Computed properties of Mo3Si4Ge2 (C2)

This crystal was modelled from MoSi2 (P6222) by replacing 33.3% of the Si by Ge in an ordered pattern.

How was it computed?
VASP relaxed the cell in r2SCAN, with PBE PAW potentials (Si, Ge_d, Mo_sv), a 500 eV cutoff, Gaussian smearing of 0.02 eV. That geometry also served for the hybrid HSE06 (VASP). A copy was also relaxed with PBEsol (GPAW) and the machine-learned potential MACE-MPA-0.

Computing times, on virtual CPUs of a shared Intel Xeon server
Method | k-points | One run
r2SCAN (VASP) | 7×7×4 | not given
PBEsol (GPAW) | 7×7×4 | 3.1 min on 2 CPUs
HSE06 (VASP) | 4×4×2 | not given
HSE03 (VASP) | 4×4×2 | not given
MACE-MPA-0 | n/a | under 1 s on 1 CPU
One run is the wall time to compute the 9-atom cell from scratch, at fixed geometry with those k-points, plus any analysis of its bands, orbitals and charges, which differs between methods.

Optical values are for the mean permittivity over polarisations, from direct transitions, broadened by 0.1 eV or more, and lack excitons, local fields and phonons. They have a k-mesh of their own (10×10×6), which can leave them a few per cent off. For HSE06 they come from the transitions of r2SCAN, all moved by the difference between the direct gaps, which can jump by a few tenths of an eV where that gap changes its k-point or its bands. The onset of absorption is not the band gap. In tests on known crystals, it was typically 23% too low in PBEsol and 8% too low in r2SCAN, but 9% too high with the hybrid HSE06. In tests on known crystals, the index and extinction at 193 nm were typically 0.1 off, and at times 0.6. A method whose gap is too narrow can find absorption in a crystal that is really transparent at that wavelength.

Where are the atoms?
The crystal is monoclinic, C2 (No. 5), with a = 4.653 Å, b = 8.082 Å, c = 6.646 Å, β = 90.2°. Its sites are Ge 4c (0.254, 0.418, 0.666); Si 2a (0, 0.834, 0), 4c (0.247, 0.085, 0.672), 2a (0, 0.164, 0); Mo 4c (0.250, 0.248, 0.331), 2a (0, 0.501, 0).

What does the calculation predict?
Property | r2SCAN | HSE06 | PBEsol | MACE-MPA-0
Band gap (eV) | 0.06 | 0.46 | 0.00 | n/a
Formation energy (eV/atom) | −0.280 | n/a | −0.429 | −0.332
Volume per atom (Å³) | 13.89 | n/a | 13.79 | 14.07
Onset of strong absorption (10 per μm), in eV | 1.17 | 1.52 | n/a | n/a
Reflectance at 589 nm (%) | 53.4 | 55.0 | 51.0 | n/a
Refractive index at 589 nm | 4.96 | 5.97 | 4.64 | n/a
Extinction coefficient at 193 nm | 3.65 | 3.63 | 3.52 | n/a
Bulk modulus (GPa) | n/a | n/a | n/a | 221

What is known of its stability?
At 0 K, PBEsol finds no imaginary vibration at the zone centre. Its r2SCAN energy of mixing from MoSi2 and MoGe2 in the P6222 structure is +27 meV/atom.